PbSiP2 (R3m)

This crystal was modelled from PbSnAs2 (R3m; itself made from AlP by substitution) by replacing Sn by Si, then replacing As by P.

We optimised the atoms and lattice with plane-wave PBE+D3(BJ) in VASP, keeping the symmetry.

Computing times, on virtual CPUs of a shared server
Method | k-points | One run
PBE+D3(BJ) (VASP) | 11×11×11 | 4.6 min on 2 CPUs
One run is the wall time to compute the 4-atom cell from scratch, at fixed geometry with those k-points, plus any analysis of its bands, orbitals and charges, which differs between methods.

A machine-learned potential finds that this structure, once disturbed, distorts and gains at least 41 meV per atom. Spin-orbit coupling is left out of the properties listed below, though the crystal holds Pb. The formation energy's elemental references include orthorhombic P.

The crystal is trigonal, R3m (No. 160, hexagonal axes), with a = 3.731 Å, c = 25.285 Å. Its sites are P 3a (0, 0, 0.3566), 3a (0, 0, 0.9000); Si 3a (0, 0, 0.9866); Pb 3a (0, 0, 0.5067). Si has 4 P at 2.19 to 2.34 Å.

Property | PBE+D3(BJ)
Band gap (eV) | 0.12
Formation energy (eV/atom) | 0.089
Volume per atom (Å³) | 25.40

In PBE+D3(BJ) it is unstable against its elements.